Relaxed structures: Ga3Al3P5Sb

One point defect at a time was put into Ga3Al3P5Sb: P vacancy (site 2 of 5); Al interstitial. The perfect cell has 36 atoms. Its lattice was held, and the atoms relaxed.

Ga3Al3P5Sb (Cm), relaxed in PBEsol:
{"group": "Cm", "cell": {"a": 17.14, "b": 3.936, "c": 7.873, "beta": 103.35}, "sites": [["Al", "2a", 0.1588, 0.5, 0.8481], ["Al", "2a", 0.3317, 0, 0.1671], ["Al", "2a", 0.4969, 0.5, 0.0026], ["Ga", "2a", 0.0028, 0, 0.4955], ["Ga", "2a", 0.1619, 0.5, 0.3154], ["Ga", "2a", 0.3478, 0, 0.6712], ["P", "2a", 0.0779, 0, 0.7943], ["P", "2a", 0.0824, 0, 0.2846], ["P", "2a", 0.2495, 0.5, 0.125], ["P", "2a", 0.4177, 0, 0.9668], ["P", "2a", 0.4218, 0, 0.4529], ["Sb", "2a", 0.2505, 0.5, 0.6266]]}

A neutral P vacancy (site 2 of 5) in Ga3Al3P5Sb (Cm), 36-atom cell, relaxed in PBEsol:
35
Lattice="-1.8112 -3.9359 7.6613 -6.7588 -1.968 -7.6535 8.57 -5.9039 -0.0079" pbc="T T T"
P -2.705 -3.926 -6.671
Al -1.32 -5.866 -6.443
P 2.753 -7.867 -5.52
Ga -4.542 -3.967 -5.172
Ga 0.769 -7.862 -4.304
P -0.399 -5.829 -4.183
Sb 4.838 -5.941 -2.715
Sb -3.767 -3.898 -2.712
Ga -2.062 -1.979 -2.517
Ga -2.058 -5.853 -2.444
P -6.847 -5.909 -1.576
P 1.727 -3.931 -1.592
Al 2.738 -6.055 -1.05
Al -5.862 -3.774 -1.006
P -1.208 -9.75 -0.257
P -1.194 -6.011 -0.267
P -1.363 -1.984 -0.251
Al 0.435 -7.893 -0.166
Al 8.505 -5.912 -0.041
Al -0.048 -3.948 -0.012
P 4.082 -5.883 0.939
P -4.506 -3.967 0.978
Al -3.107 -5.933 1.24
Al 5.357 -7.883 1.258
P 0.967 -7.861 2.151
P 0.906 -3.949 2.162
Ga 2.256 -5.891 2.43
Ga 2.26 -9.818 2.494
P 6.357 -7.925 3.485
P -2.182 -5.909 3.472
Ga -0.8 -7.84 3.771
Ga -0.825 -3.964 3.795
Sb 3.172 -5.888 4.822
Ga 4.695 -7.896 5.212
Al 1.198 -5.904 6.514

A neutral Al interstitial in Ga3Al3P5Sb (Cm), 36-atom cell, relaxed in PBEsol:
37
Lattice="-1.8112 -3.9359 7.6613 -6.7588 -1.968 -7.6535 8.57 -5.9039 -0.0079" pbc="T T T"
P -2.687 -4.007 -6.696
Al -1.4 -5.992 -6.359
P 2.694 -7.944 -5.398
Ga -4.543 -3.988 -5.279
P -0.365 -5.982 -4.197
Ga 0.938 -7.936 -3.804
Sb 4.847 -5.931 -2.867
Sb -3.697 -4 -2.865
Ga -2.014 -5.902 -2.532
Al -2.078 -2.065 -2.528
P 1.662 -4.004 -1.607
P 1.676 -7.95 -1.538
P -6.85 -5.97 -1.496
Al 2.917 -5.962 -1.12
Al -5.605 -3.992 -1.1
P -1.414 -9.906 -0.266
P -1.392 -5.982 -0.277
P -1.407 -2.045 -0.228
Al -0.122 -4.008 -0.062
Al -0.11 -7.947 0.005
Al 8.497 -5.988 0.149
P 4.062 -5.998 0.944
P -4.531 -4.015 0.99
Al 5.361 -7.965 1.307
Al -3.192 -5.964 1.276
P 0.986 -3.999 1.995
P 0.857 -7.947 2.141
Ga 2.181 -6.006 2.316
Ga 2.162 -9.894 2.384
P -2.155 -5.981 3.44
P 6.371 -7.927 3.491
Ga -0.634 -4.044 3.653
Ga -0.856 -7.951 3.771
Sb 2.959 -5.739 4.747
Ga 4.473 -7.688 5.123
Ga -2.604 -3.828 5.32
Al 1.119 -5.998 6.56
